Relaxed structures: TaIr7

In TaIr7, every Ir atom was replaced by Ru, Pd or Pt. Each began in the structure of TaIr7, and the atoms and the lattice relaxed within its symmetry.

TaIr7 (Fm-3m), relaxed in MS-B86bl (VASP):
{"group": "Fm-3m", "cell": {"a": 7.704}, "sites": [["Ir", "4b", 0, 0, 0.5], ["Ir", "24d", 0, 0.25, 0.25], ["Ta", "4a", 0, 0, 0]]}

TaRu7 (Fm-3m), relaxed in MS-B86bl (VASP):
{"group": "Fm-3m", "cell": {"a": 7.648}, "sites": [["Ru", "4b", 0, 0, 0.5], ["Ru", "24d", 0, 0.25, 0.25], ["Ta", "4a", 0, 0, 0]]}

TaPd7 (Fm-3m), relaxed in MS-B86bl (VASP):
{"group": "Fm-3m", "cell": {"a": 7.814}, "sites": [["Pd", "4b", 0, 0, 0.5], ["Pd", "24d", 0, 0.25, 0.25], ["Ta", "4a", 0, 0, 0]]}

TaPt7 (Fm-3m), relaxed in PBEsol (VASP):
{"group": "Fm-3m", "cell": {"a": 7.87}, "sites": [["Pt", "4b", 0, 0, 0.5], ["Pt", "24d", 0, 0.25, 0.25], ["Ta", "4a", 0, 0, 0]]}

TaPt7 (Fm-3m), relaxed in MS-B86bl (VASP):
{"group": "Fm-3m", "cell": {"a": 7.86}, "sites": [["Pt", "4b", 0, 0, 0.5], ["Pt", "24d", 0, 0.25, 0.25], ["Ta", "4a", 0, 0, 0]]}

TaPt7 (Fm-3m), held on the lattice of TaIr7, relaxed in r2SCAN (VASP):
{"group": "Fm-3m", "cell": {"a": 7.76}, "sites": [["Pt", "4b", 0, 0, 0.5], ["Pt", "24d", 0, 0.25, 0.25], ["Ta", "4a", 0, 0, 0]]}

TaPt7 (Fm-3m), held on the lattice of TaIr7, relaxed in PBEsol (VASP):
{"group": "Fm-3m", "cell": {"a": 7.721}, "sites": [["Pt", "4b", 0, 0, 0.5], ["Pt", "24d", 0, 0.25, 0.25], ["Ta", "4a", 0, 0, 0]]}

TaPt7 (Fm-3m), held on the lattice of TaIr7, relaxed in MS-B86bl (VASP):
{"group": "Fm-3m", "cell": {"a": 7.704}, "sites": [["Pt", "4b", 0, 0, 0.5], ["Pt", "24d", 0, 0.25, 0.25], ["Ta", "4a", 0, 0, 0]]}
